Computed properties of W3VSe3Te5 (P3m1)

W3VSe3Te5 was derived from Mo3VSe3Te5 (P3m1; itself made from MoTe2 by substitution) by replacing Mo by W.

We optimised the atoms and lattice with plane-wave r2SCAN+rVV10 in VASP, keeping the symmetry. We then ran BEEF-vdW (VASP) and LDA (GPAW) on the result. For comparison we relaxed it with rev-vdW-DF2 (VASP).

Computing times, on virtual CPUs of a shared Intel Xeon server
Method | k-points | One run
r2SCAN+rVV10 (VASP) | 11×11×1 | not given
rev-vdW-DF2 (VASP) | 11×11×1 | not given
BEEF-vdW (VASP) | 11×11×1 | not given
LDA (GPAW) | 11×11×1 | 4.5 min on 4 CPUs
r2SCAN (VASP) | 11×11×1 | not given
HSE06 (VASP) | 6×6×1 | not given
PBEsol+DMFT (w2dynamics) | 12×12×1 | not given
One run is the wall time to compute the 12-atom cell from scratch, at fixed geometry with those k-points, plus any analysis of its bands, orbitals and charges, which differs between methods. DMFT's k-points and times are for primitive cells, which can have fewer atoms, and one run covers its bands and all the iterations of its loop.

r2SCAN+rVV10 tends to overstate a metal's moments. BEEF-vdW is a GGA with nonlocal correlation for dispersion forces, fitted with surface chemistry in mind. The density of states is a broadened average over interpolated bands, and can be 20% or more from the value at the Fermi level itself. The spins were started parallel, and another order may lie lower.

The crystal is trigonal (P3m1). Its primitive cell in extended XYZ format, in Å:
12
Lattice="3.4666 0 0 -1.7333 3.0021 0 0 0 27.5102" pbc="T T T"
V 0 2.001 3.033
Se 1.733 1.001 1.548
Se 1.733 1.001 19.081
Se 0 2.001 25.888
W 1.733 1.001 10.264
W 0 2.001 17.483
W 1.733 1.001 24.294
Te 0 2.001 8.429
Te 1.733 1.001 4.857
Te 0 2.001 12.094
Te 0 2.001 22.449
Te 1.733 1.001 15.64

Property | Method and value
Formation energy (eV/atom) | r2SCAN+rVV10 gives −0.324, rev-vdW-DF2 gives −0.271
Spin moment per atom (μB) | r2SCAN+rVV10 gives 0.08, rev-vdW-DF2 gives 0.07, BEEF-vdW gives 0.07, LDA gives 0.06
Volume per atom (Å³) | r2SCAN+rVV10 gives 23.86, rev-vdW-DF2 gives 23.48
Density of states within 0.4 eV of E_F (states/eV per atom) | r2SCAN+rVV10 gives 0.12, rev-vdW-DF2 gives 0.21, BEEF-vdW gives 0.16, LDA gives 0.24

It has no band gap in r2SCAN+rVV10, and the states at the Fermi level are mainly V d. Dynamical mean-field theory (PBEsol+DMFT in w2dynamics; U = 4.9 eV and J = 0.64 eV on V d; a static U of 3 eV on Se p and 2 eV on Te p) describes the paramagnet at 600 K. Such results depend on U and J, and some true Mott insulators stay metals. The paramagnet is a metal whose quasiparticles are damped, so its mass enhancement is rough. It has a mass enhancement of 1.7 and unscreened d moments of up to 0.7 μB.